Relaxed structures: MgZn7O8

In MgZn7O8, every O atom was replaced by S, Se or Te. Each began in the structure of MgZn7O8, and the atoms and the lattice relaxed within its symmetry.

MgZn7O8 (Pm), relaxed in PBEsol (VASP):
{"group": "Pm", "cell": {"a": 5.608, "b": 3.247, "c": 10.419, "beta": 90.0}, "sites": [["Mg", "1a", 0.3312, 0, 0.5012], ["O", "1a", 0.3325, 0, 0.3114], ["O", "1a", 0.3331, 0, 0.8087], ["O", "1a", 0.6655, 0, 0.5593], ["O", "1a", 0.667, 0, 0.06], ["O", "1b", 0.1678, 0.5, 0.0594], ["O", "1b", 0.1683, 0.5, 0.5594], ["O", "1b", 0.8327, 0.5, 0.8102], ["O", "1b", 0.8332, 0.5, 0.3101], ["Zn", "1a", 0.3338, 0, 0.9991], ["Zn", "1a", 0.6656, 0, 0.2503], ["Zn", "1a", 0.668, 0, 0.7494], ["Zn", "1b", 0.1653, 0.5, 0.7492], ["Zn", "1b", 0.1677, 0.5, 0.2495], ["Zn", "1b", 0.8334, 0.5, 0.0004], ["Zn", "1b", 0.8348, 0.5, 0.5011]]}
